Relaxed structures: WNbPt2

In WNbPt2, a fraction x of the Nb atoms was replaced by Ta. Every composition used one cell of 12 atoms with 3 of these sites, and the atoms and the lattice relaxed.

WNbPt2 (C2/m), relaxed in r2SCAN (VASP):
{"group": "C2/m", "cell": {"a": 5.531, "b": 8.231, "c": 2.762, "beta": 90.04}, "sites": [["Nb", "2b", 0, 0.5, 0], ["Pt", "4f", 0.25, 0.25, 0.5], ["W", "2a", 0, 0, 0]]}

WNbPt2 (C2/m), relaxed in PBEsol (VASP):
{"group": "C2/m", "cell": {"a": 5.499, "b": 8.174, "c": 2.745, "beta": 90.05}, "sites": [["Nb", "2b", 0, 0.5, 0], ["Pt", "4f", 0.25, 0.25, 0.5], ["W", "2a", 0, 0, 0]]}

W3TaNb2Pt6 (C2/m), relaxed in PBEsol (VASP):
{"group": "C2/m", "cell": {"a": 7.777, "b": 8.172, "c": 6.147, "beta": 108.47}, "sites": [["Nb", "4i", 0.165, 0, 0.6653], ["Pt", "4e", 0.25, 0.25, 0], ["Pt", "8j", 0.0834, 0.2508, 0.3332], ["Ta", "2b", 0, 0.5, 0], ["W", "2a", 0, 0, 0], ["W", "4i", 0.1672, 0.5, 0.6666]]}

W3Ta2NbPt6 (C2/m), relaxed in PBEsol (VASP):
{"group": "C2/m", "cell": {"a": 7.781, "b": 8.17, "c": 6.151, "beta": 108.42}, "sites": [["Nb", "2c", 0, 0, 0.5], ["Pt", "4f", 0.25, 0.25, 0.5], ["Pt", "8j", 0.0833, 0.2507, 0.8335], ["Ta", "4i", 0.1682, 0.5, 0.1679], ["W", "2d", 0, 0.5, 0.5], ["W", "4i", 0.1662, 0, 0.1667]]}

WTaPt2 (C2/m), relaxed in r2SCAN (VASP):
{"group": "C2/m", "cell": {"a": 5.531, "b": 8.223, "c": 2.769, "beta": 90.06}, "sites": [["Pt", "4f", 0.25, 0.25, 0.5], ["Ta", "2b", 0, 0.5, 0], ["W", "2a", 0, 0, 0]]}

WTaPt2 (C2/m), relaxed in PBEsol (VASP):
{"group": "C2/m", "cell": {"a": 5.503, "b": 8.166, "c": 2.754, "beta": 90.04}, "sites": [["Pt", "4f", 0.25, 0.25, 0.5], ["Ta", "2b", 0, 0.5, 0], ["W", "2a", 0, 0, 0]]}
